Relaxed structures: MgCd2STe2

In MgCd2STe2, every Mg atom was replaced by Be or Zn. Each began in the structure of MgCd2STe2, and the atoms and the lattice relaxed within its symmetry.

MgCd2STe2 (I-4m2), relaxed in PBEsol (VASP):
{"group": "I-4m2", "cell": {"a": 4.431, "c": 18.659}, "sites": [["Cd", "4e", 0, 0, 0.3205], ["Mg", "2a", 0, 0, 0], ["S", "2c", 0, 0.5, 0.25], ["Te", "4f", 0, 0.5, 0.5886]]}

MgCd2STe2 (I-4m2), relaxed in LDA (GPAW):
{"group": "I-4m2", "cell": {"a": 4.366, "c": 18.394}, "sites": [["Cd", "4e", 0, 0, 0.3204], ["Mg", "2a", 0, 0, 0], ["S", "2c", 0, 0.5, 0.25], ["Te", "4f", 0, 0.5, 0.5892]]}

BeCd2STe2 (I-4m2), relaxed in LDA (GPAW):
{"group": "I-4m2", "cell": {"a": 4.137, "c": 17.999}, "sites": [["Be", "2a", 0, 0, 0], ["Cd", "4e", 0, 0, 0.3285], ["S", "2c", 0, 0.5, 0.25], ["Te", "4f", 0, 0.5, 0.5722]]}

BeCd2STe2 (I-4m2), relaxed in rSCAN (VASP):
{"group": "I-4m2", "cell": {"a": 4.225, "c": 18.462}, "sites": [["Be", "2a", 0, 0, 0], ["Cd", "4e", 0, 0, 0.3286], ["S", "2c", 0, 0.5, 0.25], ["Te", "4f", 0, 0.5, 0.5719]]}

ZnCd2STe2 (I-4m2), relaxed in PBEsol (VASP):
{"group": "I-4m2", "cell": {"a": 4.338, "c": 18.376}, "sites": [["Cd", "4e", 0, 0, 0.3243], ["S", "2c", 0, 0.5, 0.25], ["Te", "4f", 0, 0.5, 0.5808], ["Zn", "2a", 0, 0, 0]]}

ZnCd2STe2 (I-4m2), relaxed in LDA (GPAW):
{"group": "I-4m2", "cell": {"a": 4.272, "c": 18.084}, "sites": [["Cd", "4e", 0, 0, 0.3244], ["S", "2c", 0, 0.5, 0.25], ["Te", "4f", 0, 0.5, 0.5808], ["Zn", "2a", 0, 0, 0]]}

ZnCd2STe2 (I-4m2), relaxed in optB88-vdW (CP2K):
{"group": "I-4m2", "cell": {"a": 4.439, "c": 18.798}, "sites": [["Cd", "4e", 0, 0, 0.3241], ["S", "2c", 0, 0.5, 0.25], ["Te", "4f", 0, 0.5, 0.5809], ["Zn", "2a", 0, 0, 0]]}
